Relaxed structures: Na2ZnSnS4

In Na2ZnSnS4, a fraction x of the Na atoms was replaced by Cu. Every composition used one cell of 8 atoms with 2 of these sites, and the atoms and the lattice relaxed.

Na2ZnSnS4 (I-42m), relaxed in HSEsol (VASP):
{"group": "I-42m", "cell": {"a": 5.429, "c": 13.199}, "sites": [["Na", "4d", 0, 0.5, 0.25], ["S", "8i", 0.2467, 0.2467, 0.1053], ["Sn", "2b", 0, 0, 0.5], ["Zn", "2a", 0, 0, 0]]}

NaCuZnSnS4 (I-4), relaxed in PBEsol (VASP):
{"group": "I-4", "cell": {"a": 5.49, "c": 11.54}, "sites": [["Cu", "2d", 0, 0.5, 0.75], ["Na", "2c", 0, 0.5, 0.25], ["S", "8g", 0.2163, 0.7299, 0.8798], ["Sn", "2b", 0, 0, 0.5], ["Zn", "2a", 0, 0, 0]]}

NaCuZnSnS4 (I-4), relaxed in LDA (GPAW):
{"group": "I-4", "cell": {"a": 5.425, "c": 11.392}, "sites": [["Cu", "2d", 0, 0.5, 0.75], ["Na", "2c", 0, 0.5, 0.25], ["S", "8g", 0.2157, 0.732, 0.8793], ["Sn", "2b", 0, 0, 0.5], ["Zn", "2a", 0, 0, 0]]}

NaCuZnSnS4 (I-4), relaxed in r2SCAN (GPAW):
{"group": "I-4", "cell": {"a": 5.503, "c": 11.673}, "sites": [["Cu", "2d", 0, 0.5, 0.75], ["Na", "2c", 0, 0.5, 0.25], ["S", "8g", 0.2199, 0.731, 0.8813], ["Sn", "2b", 0, 0, 0.5], ["Zn", "2a", 0, 0, 0]]}

NaCuZnSnS4 (I-4), relaxed in HSEsol (VASP):
{"group": "I-4", "cell": {"a": 5.456, "c": 11.652}, "sites": [["Cu", "2d", 0, 0.5, 0.75], ["Na", "2c", 0, 0.5, 0.25], ["S", "8g", 0.2216, 0.7297, 0.8819], ["Sn", "2b", 0, 0, 0.5], ["Zn", "2a", 0, 0, 0]]}

NaCuZnSnS4 (I-4), relaxed in HSE06 (VASP):
{"group": "I-4", "cell": {"a": 5.512, "c": 11.802}, "sites": [["Cu", "2d", 0, 0.5, 0.75], ["Na", "2c", 0, 0.5, 0.25], ["S", "8g", 0.224, 0.7296, 0.8825], ["Sn", "2b", 0, 0, 0.5], ["Zn", "2a", 0, 0, 0]]}

Cu2ZnSnS4 (I-42m), relaxed in PBEsol (VASP):
{"group": "I-42m", "cell": {"a": 5.374, "c": 10.767}, "sites": [["Cu", "4d", 0, 0.5, 0.25], ["S", "8i", 0.241, 0.241, 0.1345], ["Sn", "2b", 0, 0, 0.5], ["Zn", "2a", 0, 0, 0]]}

Cu2ZnSnS4 (I-42m), relaxed in LDA (GPAW):
{"group": "I-42m", "cell": {"a": 5.316, "c": 10.651}, "sites": [["Cu", "4d", 0, 0.5, 0.25], ["S", "8i", 0.2399, 0.2399, 0.1345], ["Sn", "2b", 0, 0, 0.5], ["Zn", "2a", 0, 0, 0]]}

Cu2ZnSnS4 (I-42m), relaxed in HSEsol (VASP):
{"group": "I-42m", "cell": {"a": 5.367, "c": 10.792}, "sites": [["Cu", "4d", 0, 0.5, 0.25], ["S", "8i", 0.2442, 0.2442, 0.1314], ["Sn", "2b", 0, 0, 0.5], ["Zn", "2a", 0, 0, 0]]}
